Relaxed structures: Zn3S2Se

In Zn3S2Se, every Zn atom was replaced by Mg, Cd or Hg. Each began in the structure of Zn3S2Se, and the atoms and the lattice relaxed within its symmetry.

Zn3S2Se (R3m), relaxed in r2SCAN:
{"group": "R3m", "cell": {"a": 3.872, "c": 28.571}, "sites": [["S", "3a", 0, 0, 0.6929], ["S", "3a", 0, 0, 0.918], ["Se", "3a", 0, 0, 0.4727], ["Zn", "3a", 0, 0, 0], ["Zn", "3a", 0, 0, 0.5586], ["Zn", "3a", 0, 0, 0.7744]]}

Zn3S2Se (R3m), relaxed in r2SCAN+SOC:
{"group": "R3m", "cell": {"a": 3.872, "c": 28.571}, "sites": [["S", "3a", 0, 0, 0.082], ["S", "3a", 0, 0, 0.3071], ["Se", "3a", 0, 0, 0.5273], ["Zn", "3a", 0, 0, 0.2256], ["Zn", "3a", 0, 0, 0.4414], ["Zn", "3a", 0, 0, 0]]}

Mg3S2Se (R3m), relaxed in r2SCAN:
{"group": "R3m", "cell": {"a": 4.082, "c": 29.746}, "sites": [["Mg", "3a", 0, 0, 0], ["Mg", "3a", 0, 0, 0.2251], ["Mg", "3a", 0, 0, 0.4407], ["S", "3a", 0, 0, 0.0824], ["S", "3a", 0, 0, 0.3077], ["Se", "3a", 0, 0, 0.5274]]}

Mg3S2Se (R3m), relaxed in PBEsol:
{"group": "R3m", "cell": {"a": 4.077, "c": 29.647}, "sites": [["Mg", "3a", 0, 0, 0.5596], ["Mg", "3a", 0, 0, 0.7748], ["Mg", "3a", 0, 0, 0], ["S", "3a", 0, 0, 0.692], ["S", "3a", 0, 0, 0.9175], ["Se", "3a", 0, 0, 0.4727]]}

Mg3S2Se (R3m), relaxed in r2SCAN+SOC:
{"group": "R3m", "cell": {"a": 4.082, "c": 29.747}, "sites": [["Mg", "3a", 0, 0, 0], ["Mg", "3a", 0, 0, 0.2251], ["Mg", "3a", 0, 0, 0.4407], ["S", "3a", 0, 0, 0.0824], ["S", "3a", 0, 0, 0.3077], ["Se", "3a", 0, 0, 0.5274]]}

Cd3S2Se (R3m), relaxed in r2SCAN:
{"group": "R3m", "cell": {"a": 4.219, "c": 30.964}, "sites": [["Cd", "3a", 0, 0, 0.2253], ["Cd", "3a", 0, 0, 0.4413], ["Cd", "3a", 0, 0, 0.9999], ["S", "3a", 0, 0, 0.0823], ["S", "3a", 0, 0, 0.3075], ["Se", "3a", 0, 0, 0.5271]]}

Cd3S2Se (R3m), relaxed in PBEsol:
{"group": "R3m", "cell": {"a": 4.179, "c": 30.707}, "sites": [["Cd", "3a", 0, 0, 0.2254], ["Cd", "3a", 0, 0, 0.4412], ["Cd", "3a", 0, 0, 0.9999], ["S", "3a", 0, 0, 0.0823], ["S", "3a", 0, 0, 0.3075], ["Se", "3a", 0, 0, 0.527]]}

Cd3S2Se (R3m), relaxed in r2SCAN+SOC:
{"group": "R3m", "cell": {"a": 4.217, "c": 30.956}, "sites": [["Cd", "3a", 0, 0, 0.2253], ["Cd", "3a", 0, 0, 0.4413], ["Cd", "3a", 0, 0, 0.9999], ["S", "3a", 0, 0, 0.0823], ["S", "3a", 0, 0, 0.3075], ["Se", "3a", 0, 0, 0.5271]]}

Hg3S2Se (R3m), relaxed in PBEsol:
{"group": "R3m", "cell": {"a": 4.214, "c": 31.016}, "sites": [["Hg", "3a", 0, 0, 0.2256], ["Hg", "3a", 0, 0, 0.4412], ["Hg", "3a", 0, 0, 0.9998], ["S", "3a", 0, 0, 0.0823], ["S", "3a", 0, 0, 0.3074], ["Se", "3a", 0, 0, 0.527]]}

Hg3S2Se (R3m), relaxed in r2SCAN+SOC:
{"group": "R3m", "cell": {"a": 4.234, "c": 31.182}, "sites": [["Hg", "3a", 0, 0, 0.0002], ["Hg", "3a", 0, 0, 0.5587], ["Hg", "3a", 0, 0, 0.7744], ["S", "3a", 0, 0, 0.6927], ["S", "3a", 0, 0, 0.9178], ["Se", "3a", 0, 0, 0.473]]}
